B2GaAl2N5 (I-4m2)

B2GaAl2N5 was built from In2GaAl2P5 (I-4m2; itself made from InP by substitution) by replacing P by N, then replacing In by B.

Method
Our DFT code relaxed the cell in r2SCAN, with our DFT code's soft PAW datasets, plane waves to 500 eV, Gaussian smearing of 0.02 eV. That geometry also served for the hybrid HSE06 (VASP). A copy was also relaxed with PBEsol (our DFT code).

Computing times, on virtual CPUs of a shared AMD EPYC server
Method | k-points | One run
r2SCAN (our DFT code) | 9×9×9 | 61 s on 1 CPU
PBEsol (our DFT code) | 9×9×9 | 30 s on 1 CPU
TM (VASP) | 9×9×9 | not given
revTPSS (VASP) | 9×9×9 | not given
HISS (our DFT code) | 5×5×5 | 57 s on 1 CPU
HSE06 (VASP) | 5×5×5 | not given
One run is the wall time to compute the 10-atom cell from scratch, at fixed geometry with those k-points, plus any analysis of its bands, orbitals and charges, which differs between methods.

Structure
The crystal is tetragonal (I-4m2). Its primitive cell in JSON:
{"lattice_angstrom": [[-2.025, 0.0, -2.025], [2.025, 0.0, -2.025], [-2.025, -10.552, 0.0]], "species": ["Al", "Al", "N", "N", "N", "N", "N", "Ga", "B", "B"], "fractional": [[0.805, 0.195, 0.39], [0.195, 0.805, 0.61], [0.1396, 0.3604, 0.7207], [0.5592, 0.9408, 0.8817], [0.9408, 0.5592, 0.1183], [0.3604, 0.1396, 0.2793], [0.75, 0.75, 0.5], [0.0, 0.0, 0.0], [0.599, 0.401, 0.802], [0.401, 0.599, 0.1979]]}

Properties
Band gap (eV): r2SCAN gives 3.23, HSE06 gives 3.93, PBEsol gives 2.50
Formation energy (eV/atom): r2SCAN gives −0.989, PBEsol gives −0.936
Volume per atom (Å³): r2SCAN gives 8.65, PBEsol gives 8.64
Mean static permittivity: r2SCAN gives 11.2, PBEsol gives 11.0

In r2SCAN the gap is indirect; the valence edge is mainly N p.

Stability
At 0 K, r2SCAN finds no imaginary vibration at the zone centre.